Relaxed structures: In2GaAlO6

One point defect at a time was put into In2GaAlO6: Ga vacancy; In vacancy (site 2 of 2). The perfect cell has 40 atoms. Its lattice was held, and the atoms relaxed.

A neutral In vacancy (site 2 of 2) in In2GaAlO6 (R3), 40-atom cell, spin-polarized, relaxed in PBE (VASP):
{"group": "R3", "cell": {"a": 10.464, "c": 14.229}, "sites": [["Al", "3a", 0, 0, 0.1587], ["Al", "9b", 0.1688, 0.8302, 0.4877], ["Ga", "3a", 0, 0, 0.8559], ["Ga", "9b", 0.1692, 0.8289, 0.1849], ["In", "3a", 0, 0, 0.6416], ["In", "9b", 0.1669, 0.8301, 0.6975], ["In", "9b", 0.1763, 0.8197, 0.9735], ["O", "9b", 0.0067, 0.3561, 0.2452], ["O", "9b", 0.0191, 0.8276, 0.5755], ["O", "9b", 0.0192, 0.8605, 0.2339], ["O", "9b", 0.0231, 0.1677, 0.0829], ["O", "9b", 0.0244, 0.667, 0.0864], ["O", "9b", 0.1323, 0.4597, 0.0929], ["O", "9b", 0.1593, 0.0148, 0.7567], ["O", "9b", 0.1686, 0.6848, 0.5758]]}
